Relaxed structures: Lu2CoGa8

In Lu2CoGa8, every Co atom was replaced by Fe, Cu or Pd. Each began in the structure of Lu2CoGa8, and the atoms and the lattice relaxed within its symmetry.

Lu2CoGa8 (P4/mmm), relaxed in PW91 (GPAW):
{"group": "P4/mmm", "cell": {"a": 4.201, "c": 10.995}, "sites": [["Co", "1a", 0, 0, 0], ["Ga", "2e", 0, 0.5, 0.5], ["Ga", "2h", 0.5, 0.5, 0.3068], ["Ga", "4i", 0, 0.5, 0.1185], ["Lu", "2g", 0, 0, 0.3067]]}

Lu2FeGa8 (P4/mmm), relaxed in PBE (our DFT code):
{"group": "P4/mmm", "cell": {"a": 4.188, "c": 11.049}, "sites": [["Fe", "1a", 0, 0, 0], ["Ga", "2e", 0, 0.5, 0.5], ["Ga", "2h", 0.5, 0.5, 0.306], ["Ga", "4i", 0, 0.5, 0.117], ["Lu", "2g", 0, 0, 0.306]]}

Lu2FeGa8 (P4/mmm), relaxed in PW91 (GPAW):
{"group": "P4/mmm", "cell": {"a": 4.189, "c": 11.063}, "sites": [["Fe", "1a", 0, 0, 0], ["Ga", "2e", 0, 0.5, 0.5], ["Ga", "2h", 0.5, 0.5, 0.3065], ["Ga", "4i", 0, 0.5, 0.1174], ["Lu", "2g", 0, 0, 0.3064]]}

Lu2FeGa8 (P4/mmm), relaxed in r2SCAN (our DFT code):
{"group": "P4/mmm", "cell": {"a": 4.138, "c": 10.916}, "sites": [["Fe", "1a", 0, 0, 0], ["Ga", "2e", 0, 0.5, 0.5], ["Ga", "2h", 0.5, 0.5, 0.3054], ["Ga", "4i", 0, 0.5, 0.1168], ["Lu", "2g", 0, 0, 0.3063]]}

Lu2FeGa8 (P4/mmm), relaxed in BLYP (SIESTA):
{"group": "P4/mmm", "cell": {"a": 4.288, "c": 11.317}, "sites": [["Fe", "1a", 0, 0, 0], ["Ga", "2e", 0, 0.5, 0.5], ["Ga", "2h", 0.5, 0.5, 0.3058], ["Ga", "4i", 0, 0.5, 0.116], ["Lu", "2g", 0, 0, 0.304]]}

Lu2CuGa8 (P4/mmm), relaxed in PW91 (GPAW):
{"group": "P4/mmm", "cell": {"a": 4.305, "c": 10.856}, "sites": [["Cu", "1a", 0, 0, 0], ["Ga", "2e", 0, 0.5, 0.5], ["Ga", "2h", 0.5, 0.5, 0.3049], ["Ga", "4i", 0, 0.5, 0.1251], ["Lu", "2g", 0, 0, 0.3115]]}

Lu2CuGa8 (P4/mmm), relaxed in BLYP (SIESTA):
{"group": "P4/mmm", "cell": {"a": 4.432, "c": 11.095}, "sites": [["Cu", "1a", 0, 0, 0], ["Ga", "2e", 0, 0.5, 0.5], ["Ga", "2h", 0.5, 0.5, 0.303], ["Ga", "4i", 0, 0.5, 0.1249], ["Lu", "2g", 0, 0, 0.3108]]}

Lu2PdGa8 (P4/mmm), relaxed in PBE (our DFT code):
{"group": "P4/mmm", "cell": {"a": 4.309, "c": 11.006}, "sites": [["Ga", "2e", 0, 0.5, 0.5], ["Ga", "2h", 0.5, 0.5, 0.307], ["Ga", "4i", 0, 0.5, 0.1295], ["Lu", "2g", 0, 0, 0.3132], ["Pd", "1a", 0, 0, 0]]}

Lu2PdGa8 (P4/mmm), relaxed in PW91 (GPAW):
{"group": "P4/mmm", "cell": {"a": 4.307, "c": 10.999}, "sites": [["Ga", "2e", 0, 0.5, 0.5], ["Ga", "2h", 0.5, 0.5, 0.3073], ["Ga", "4i", 0, 0.5, 0.1294], ["Lu", "2g", 0, 0, 0.3132], ["Pd", "1a", 0, 0, 0]]}

Lu2PdGa8 (P4/mmm), relaxed in r2SCAN (our DFT code):
{"group": "P4/mmm", "cell": {"a": 4.255, "c": 10.872}, "sites": [["Ga", "2e", 0, 0.5, 0.5], ["Ga", "2h", 0.5, 0.5, 0.3052], ["Ga", "4i", 0, 0.5, 0.1292], ["Lu", "2g", 0, 0, 0.3136], ["Pd", "1a", 0, 0, 0]]}

Lu2PdGa8 (P4/mmm), relaxed in BLYP (SIESTA):
{"group": "P4/mmm", "cell": {"a": 4.439, "c": 11.243}, "sites": [["Ga", "2e", 0, 0.5, 0.5], ["Ga", "2h", 0.5, 0.5, 0.3078], ["Ga", "4i", 0, 0.5, 0.1297], ["Lu", "2g", 0, 0, 0.3126], ["Pd", "1a", 0, 0, 0]]}
